Computed properties of C4H6Te4 (P21/c)

This crystal was derived from C4H6S4 (P21/c) by replacing S by Te.

How was it computed?
r2SCAN+D3(BJ): meta-GGA DFT (our DFT code), gave the structure
HSE06+D3(BJ): hybrid DFT (our DFT code), relaxed for itself
rVV10: plane-wave DFT (our DFT code), relaxed for itself

Computing times, on virtual CPUs of a shared Intel Xeon server
Method | k-points | One run
r2SCAN+D3(BJ) (our DFT code) | 8×3×4 | 3.1 min on 2 CPUs
rVV10 (our DFT code) | 8×3×4 | 2.3 min on 2 CPUs
r2SCAN+rVV10 (our DFT code) | 8×3×4 | 95 s on 2 CPUs
HSE06+D3(BJ) (our DFT code) | 8×3×4 | 5.8 min on 8 CPUs
One run is the wall time to compute the 28-atom cell from scratch, at fixed geometry with those k-points, plus any analysis of its bands, orbitals and charges, which differs between methods.

The cell's proportions changed by 30% as it relaxed. The formation energy's elemental references include diamond-cubic C. HSE06+D3(BJ) (our DFT code): In tests on layered crystals, this functional made a layer's own lattice about 1% too small, and put the layers about 3% too close. HSE06+D3(BJ) tends to make a metal's bands too wide and its moments too large, so a GGA is often nearer to measurement. The density of states is a broadened average over interpolated bands, and can be 20% or more from the value at the Fermi level itself.

Where are the atoms?
The crystal is monoclinic, P21/c (No. 14), with a = 3.481 Å, b = 13.581 Å, c = 9.034 Å, β = 97.1°. Its sites are H 4e (0.537, 0.1850, 0.418), 4e (0.565, 0.0552, 0.382), 4e (0.132, 0.1069, 0.436); C 4e (0.379, 0.1197, 0.376), 4e (0.074, 0.0060, 0.073); Te 4e (0.197, 0.1520, 0.145), 4e (0.149, 0.8872, 0.222).

What is known of its stability?
At 0 K, rVV10 finds no imaginary vibration at the zone centre. In r2SCAN+D3(BJ) it is unstable against its elements.

What does the calculation predict?
Property | r2SCAN+D3(BJ) | HSE06+D3(BJ) | rVV10
Formation energy (eV/atom) | 0.200 | 0.243 | 0.191
Volume per atom (Å³) | 15.13 | 14.22 | 15.70
Bulk modulus (GPa) | 19 | n/a | 20
Density of states within 0.4 eV of E_F (states/eV per atom) | 0.11 | 0.09 | 0.14
Shear modulus (GPa) | 10 | n/a | 8

It has no band gap in r2SCAN+D3(BJ), and the states at the Fermi level are mainly Te p. It has none in HSE06+D3(BJ) either. VdW-DF2 in the program VASP disagrees on the volume per atom, giving 17.55 Å³.